Relaxed structures: InGaN2

One point defect at a time was put into InGaN2: In-on-Ga antisite; In vacancy; H interstitial. The perfect cell has 32 atoms. Its lattice was held, and the atoms relaxed.

A neutral In-on-Ga antisite in InGaN2 (P-4m2), 32-atom cell, relaxed in PBE (Quantum ESPRESSO):
{"group": "I-42m", "cell": {"a": 9.546, "c": 9.667}, "sites": [["Ga", "2a", 0, 0, 0], ["Ga", "4c", 0, 0.5, 0], ["Ga", "8i", 0.247, 0.247, 0.0008], ["In", "2b", 0, 0, 0.5], ["In", "16j", 0.0005, 0.2526, 0.2478], ["N", "8i", 0.1232, 0.1232, 0.1112], ["N", "8i", 0.135, 0.135, 0.6196], ["N", "16j", 0.1242, 0.3746, 0.3908]]}

A neutral H interstitial in InGaN2 (P-4m2), 32-atom cell, relaxed in PBE (Quantum ESPRESSO):
33
Lattice="6.7501 0 4.8335 0 6.7501 4.8335 0 -6.7501 4.8335" pbc="T T T"
In 0 0.029 0.089
N 1.683 0.026 1.408
Ga 1.688 -1.681 2.477
Ga 1.68 1.696 2.496
H 0 -3.961 2.975
N 0 -1.712 3.559
N 0 1.711 3.55
In 3.368 -3.358 4.881
In 0 0.02 4.884
In 3.387 -0.002 4.884
In 0 3.411 4.877
In 3.382 3.392 4.881
In 0 -3.281 5.06
N 5.058 -3.368 6.23
N 1.698 -0.008 6.22
N 5.068 0.026 6.241
N 1.692 3.382 6.23
N 1.722 -3.361 6.284
N 5.028 3.389 6.284
Ga 4.942 -5.087 7.233
Ga 1.808 1.663 7.233
Ga 1.709 -1.659 7.326
Ga 5.062 -1.681 7.31
Ga 5.07 1.697 7.329
Ga 5.042 5.091 7.326
N 0 1.835 8.24
N 3.36 -5.059 8.386
N 3.387 -1.674 8.374
N 0 -1.61 8.375
N 3.39 1.692 8.386
N 3.363 5.076 8.374
In 3.363 -0.002 9.718
N 5.052 -0.008 11.054
